Computed properties of Cd3PbS3Se (P4/mmm)

This crystal was derived from Cd3ZnS3Se (P4/mmm; itself made from CdS by substitution) by replacing Zn by Hg, then replacing Hg by Pb.

Method
We optimised the atoms and lattice with plane-wave r2SCAN in VASP, keeping the symmetry. For comparison we relaxed it with PBEsol (VASP) and the machine-learned potential PET-OMat-S.

Computing times, on virtual CPUs of a shared Intel Xeon server
Method | k-points | One run
r2SCAN (VASP) | 7×7×7 | 5.9 min on 1 CPU
PBEsol (VASP) | 7×7×7 | 2 min on 1 CPU
LAK (VASP) | 7×7×7 | 4.4 min on 2 CPUs
TM (VASP) | 7×7×7 | 2.2 min on 2 CPUs
HSE06 (VASP) | 6×6×6 | 16 min on 16 CPUs
sX-LDA (VASP) | 4×4×4 | 21 min on 16 CPUs
PET-OMat-S | n/a | under 1 s on 1 CPU
One run is the wall time to compute the 8-atom cell from scratch, at fixed geometry with those k-points, plus any analysis of its bands, orbitals and charges, which differs between methods. HSE06 (VASP) takes its exact exchange from every second k-point along each axis.

A machine-learned potential finds that this structure, once disturbed, distorts and gains at least 111 meV per atom. The formation energy's elemental references include the S8 molecule. Optical values are for the mean permittivity over polarisations, from direct transitions, broadened by 0.1 eV or more, and lack excitons, local fields and phonons. They have a k-mesh of their own (12×12×12), which can leave them a few per cent off. Free electrons have Gaussian fillings of 0.2 eV here, and an assumed damping of 0.1 eV. In tests on known metals, the reflectance of orange or red light was typically 5 points off, but up to 30 in coloured ones such as copper and gold.

Structure
data_Cd3PbS3Se
_symmetry_space_group_name_H-M 'P4/mmm'
_symmetry_Int_Tables_number 123
_cell_length_a 5.633
_cell_length_b 5.633
_cell_length_c 5.712
_cell_angle_alpha 90
_cell_angle_beta 90
_cell_angle_gamma 90
loop_
_atom_site_label
_atom_site_fract_x
_atom_site_fract_y
_atom_site_fract_z
S1 0 0.5 0.5
S2 0 0 0
Pb1 0.5 0.5 0.5
Se1 0.5 0.5 0
Cd1 0 0.5 0
Cd2 0 0 0.5

Properties
Formation energy (eV/atom): r2SCAN gives −0.620, PBEsol gives −0.466, PET-OMat-S gives −0.455
Volume per atom (Å³): r2SCAN gives 22.66, PBEsol gives 21.91, PET-OMat-S gives 23.19
Reflectance at 589 nm (%): r2SCAN gives 35.2, PBEsol gives 41.4
Refractive index at 589 nm: r2SCAN gives 3.81, PBEsol gives 4.22

It has no band gap in r2SCAN, and the states at the Fermi level are mainly Cd s, S p and Pb s. It has none in HSE06 either. Local-orbital vdW-DF2 in the program SIESTA disagrees on the volume per atom, giving 25.35 Å³.

Stability
At 0 K, PET-OMat-S finds it unstable, with imaginary vibration at the zone centre (down to 33i cm⁻¹).